Relaxed structures: PbSiGe2

A uniaxial stress strained PbSiGe2 along [0001]. Positive strain is tensile. Indices refer to the conventional cell of the ordered crystal (P3m1). The atoms and the rest of the lattice relaxed, so that the only stress is the imposed one.

PbSiGe2 (P3m1), relaxed in r2SCAN:
{"group": "P3m1", "cell": {"a": 4.18, "c": 13.865}, "sites": [["Ge", "1a", 0, 0, 0.3972], ["Ge", "1a", 0, 0, 0.9072], ["Ge", "1c", "2/3", "1/3", 0.6732], ["Ge", "1c", "2/3", "1/3", 0.8512], ["Pb", "1a", 0, 0, 0.5943], ["Pb", "1b", "1/3", "2/3", 0.1515], ["Si", "1a", 0, 0, 0.0793], ["Si", "1b", "1/3", "2/3", 0.3461]]}

PbSiGe2 (P3m1), -0.75% uniaxial strain along [0001], relaxed in r2SCAN:
{"group": "P3m1", "cell": {"a": 4.186, "c": 13.76}, "sites": [["Ge", "1a", 0, 0, 0.397], ["Ge", "1a", 0, 0, 0.9069], ["Ge", "1c", "2/3", "1/3", 0.6726], ["Ge", "1c", "2/3", "1/3", 0.8514], ["Pb", "1a", 0, 0, 0.5946], ["Pb", "1b", "1/3", "2/3", 0.1513], ["Si", "1a", 0, 0, 0.0798], ["Si", "1b", "1/3", "2/3", 0.3465]]}

PbSiGe2 (P3m1), -0.75% uniaxial strain along [0001], relaxed in PBE:
{"group": "P3m1", "cell": {"a": 4.238, "c": 13.967}, "sites": [["Ge", "1a", 0, 0, 0.3959], ["Ge", "1a", 0, 0, 0.9078], ["Ge", "1c", "2/3", "1/3", 0.6734], ["Ge", "1c", "2/3", "1/3", 0.8522], ["Pb", "1a", 0, 0, 0.5937], ["Pb", "1b", "1/3", "2/3", 0.1511], ["Si", "1a", 0, 0, 0.0798], ["Si", "1b", "1/3", "2/3", 0.346]]}

PbSiGe2 (P3m1), -1.5% uniaxial strain along [0001], relaxed in r2SCAN:
{"group": "P3m1", "cell": {"a": 4.192, "c": 13.656}, "sites": [["Ge", "1a", 0, 0, 0.3968], ["Ge", "1a", 0, 0, 0.9065], ["Ge", "1c", "2/3", "1/3", 0.672], ["Ge", "1c", "2/3", "1/3", 0.8516], ["Pb", "1a", 0, 0, 0.5949], ["Pb", "1b", "1/3", "2/3", 0.1511], ["Si", "1a", 0, 0, 0.0802], ["Si", "1b", "1/3", "2/3", 0.3468]]}

PbSiGe2 (P3m1), -1.5% uniaxial strain along [0001], relaxed in PBE:
{"group": "P3m1", "cell": {"a": 4.246, "c": 13.862}, "sites": [["Ge", "1a", 0, 0, 0.3955], ["Ge", "1a", 0, 0, 0.9075], ["Ge", "1c", "2/3", "1/3", 0.6728], ["Ge", "1c", "2/3", "1/3", 0.8524], ["Pb", "1a", 0, 0, 0.5939], ["Pb", "1b", "1/3", "2/3", 0.151], ["Si", "1a", 0, 0, 0.0803], ["Si", "1b", "1/3", "2/3", 0.3465]]}

PbSiGe2 (P3m1), -2.25% uniaxial strain along [0001], relaxed in r2SCAN:
{"group": "P3m1", "cell": {"a": 4.198, "c": 13.552}, "sites": [["Ge", "1a", 0, 0, 0.3966], ["Ge", "1a", 0, 0, 0.9062], ["Ge", "1c", "2/3", "1/3", 0.6715], ["Ge", "1c", "2/3", "1/3", 0.8518], ["Pb", "1a", 0, 0, 0.5952], ["Pb", "1b", "1/3", "2/3", 0.1508], ["Si", "1a", 0, 0, 0.0807], ["Si", "1b", "1/3", "2/3", 0.3472]]}

PbSiGe2 (P3m1), -2.25% uniaxial strain along [0001], relaxed in PBE:
{"group": "P3m1", "cell": {"a": 4.254, "c": 13.756}, "sites": [["Ge", "1a", 0, 0, 0.3949], ["Ge", "1a", 0, 0, 0.9072], ["Ge", "1c", "2/3", "1/3", 0.6722], ["Ge", "1c", "2/3", "1/3", 0.8526], ["Pb", "1a", 0, 0, 0.5939], ["Pb", "1b", "1/3", "2/3", 0.151], ["Si", "1a", 0, 0, 0.0809], ["Si", "1b", "1/3", "2/3", 0.3472]]}

PbSiGe2 (P3m1), -2.25% uniaxial strain along [0001], other dimensions held, relaxed in r2SCAN:
{"group": "P3m1", "cell": {"a": 4.18, "c": 13.552}, "sites": [["Ge", "1a", 0, 0, 0.3966], ["Ge", "1a", 0, 0, 0.9063], ["Ge", "1c", "2/3", "1/3", 0.6717], ["Ge", "1c", "2/3", "1/3", 0.8517], ["Pb", "1a", 0, 0, 0.5949], ["Pb", "1b", "1/3", "2/3", 0.1511], ["Si", "1a", 0, 0, 0.0805], ["Si", "1b", "1/3", "2/3", 0.3471]]}

PbSiGe2 (P3m1), -2.25% uniaxial strain along [0001], other dimensions held, relaxed in PBE:
{"group": "P3m1", "cell": {"a": 4.232, "c": 13.756}, "sites": [["Ge", "1a", 0, 0, 0.3951], ["Ge", "1a", 0, 0, 0.9073], ["Ge", "1c", "2/3", "1/3", 0.6726], ["Ge", "1c", "2/3", "1/3", 0.8525], ["Pb", "1a", 0, 0, 0.5937], ["Pb", "1b", "1/3", "2/3", 0.1512], ["Si", "1a", 0, 0, 0.0807], ["Si", "1b", "1/3", "2/3", 0.3469]]}
